Tetragonal Al4PAs2Sb from first principles

Al4PAs2Sb was built from In4PAs2Sb (I-42m; itself made from In2PAs by substitution) by replacing In by Al.

VASP relaxed the cell in PBEsol, with PBE PAW potentials (Al, P, As, Sb), a 450 eV cutoff, Gaussian smearing of 0.02 eV. That geometry also served for the hybrid HSE06 (VASP). A copy was also relaxed with the machine-learned potential PET-OMAD-S.

Computing times, on virtual CPUs of a shared server
Method | k-points | One run
PBEsol (VASP) | 6×6×6 | not given
r2SCAN (GPAW) | 6×6×6 | 3 min on 4 CPUs
HSE06 (VASP) | 3×3×3 | not given
PET-OMAD-S | n/a | under 1 s on 1 CPU
One run is the wall time to compute the 8-atom cell from scratch, at fixed geometry with those k-points, plus any analysis of its bands, orbitals and charges, which differs between methods.

The formation energy's elemental references include orthorhombic P. The hardness isn't simulated, but is estimated as 0.151 times the shear modulus, by Teter's empirical rule. In tests on known covalent crystals, that was typically within 20% of the measured hardness, and at times 50% off. It leaves out the hardening of real samples by alloying, dopants and other defects.

The crystal is tetragonal, I-42m (No. 121), with a = 5.753 Å, c = 11.452 Å. Its sites are P 2b (0, 0, 1/2); As 4d (0, 1/2, 1/4); Al 8i (0.231, 0.231, 0.3725); Sb 2a (0, 0, 0). Al has 2 As at 2.48, 1 P at 2.38 and 1 Sb at 2.63 Å.

Property | PBEsol | HSE06 | PET-OMAD-S
Band gap (eV) | 1.08 | 1.84 | n/a
Formation energy (eV/atom) | −0.369 | n/a | −0.370
Volume per atom (Å³) | 23.69 | n/a | 23.60
Bulk modulus (GPa) | 70 | n/a | 66
Vickers hardness estimate (GPa) | 5.7 | n/a | 5.4
Harmonic-mean electron mass (m_e) | 0.225 | n/a | n/a

In PBEsol the gap is direct; the valence edge is mainly As p and Sb p; the conduction edge is mainly As s and Al p.

At 0 K, PBEsol finds no imaginary vibration at the zone centre.